Relaxed structures: BPO4

In BPO4, every B atom was replaced by Al or Ga. Each began in the structure of BPO4, and the atoms and the lattice relaxed within its symmetry.

BPO4 (I-4), relaxed in LDA (SIESTA):
{"group": "I-4", "cell": {"a": 4.213, "c": 6.629}, "sites": [["B", "2c", 0, 0.5, 0.25], ["O", "8g", 0.159, 0.2607, 0.1272], ["P", "2a", 0, 0, 0]]}
